Relaxed structures: Hf2IrSi2

In Hf2IrSi2, a fraction x of the Ir atoms was replaced by Au. Every composition used one cell of 10 atoms with 2 of these sites, and the atoms and the lattice relaxed.

Hf2IrSi2 (P4/mbm), relaxed in rMS-RPBEl (VASP):
{"group": "P4/mbm", "cell": {"a": 6.222, "c": 4.162}, "sites": [["Hf", "4g", 0.1688, 0.6688, 0], ["Ir", "2b", 0, 0, 0.5], ["Si", "4h", 0.135, 0.365, 0.5]]}

Hf4IrAuSi4 (P4/m), relaxed in PBEsol (VASP):
{"group": "P4/m", "cell": {"a": 6.358, "c": 4.017}, "sites": [["Au", "1b", 0, 0, 0.5], ["Hf", "4j", 0.1721, 0.6698, 0], ["Ir", "1d", 0.5, 0.5, 0.5], ["Si", "4k", 0.1378, 0.3782, 0.5]]}

Hf4IrAuSi4 (P4/m), relaxed in rMS-RPBEl (VASP):
{"group": "P4/m", "cell": {"a": 6.369, "c": 4.051}, "sites": [["Au", "1b", 0, 0, 0.5], ["Hf", "4j", 0.1724, 0.6694, 0], ["Ir", "1d", 0.5, 0.5, 0.5], ["Si", "4k", 0.1379, 0.3779, 0.5]]}

Hf2AuSi2 (P4/mbm), relaxed in PBEsol (VASP):
{"group": "P4/mbm", "cell": {"a": 6.57, "c": 3.836}, "sites": [["Au", "2b", 0, 0, 0.5], ["Hf", "4g", 0.1748, 0.6748, 0], ["Si", "4h", 0.1246, 0.3754, 0.5]]}
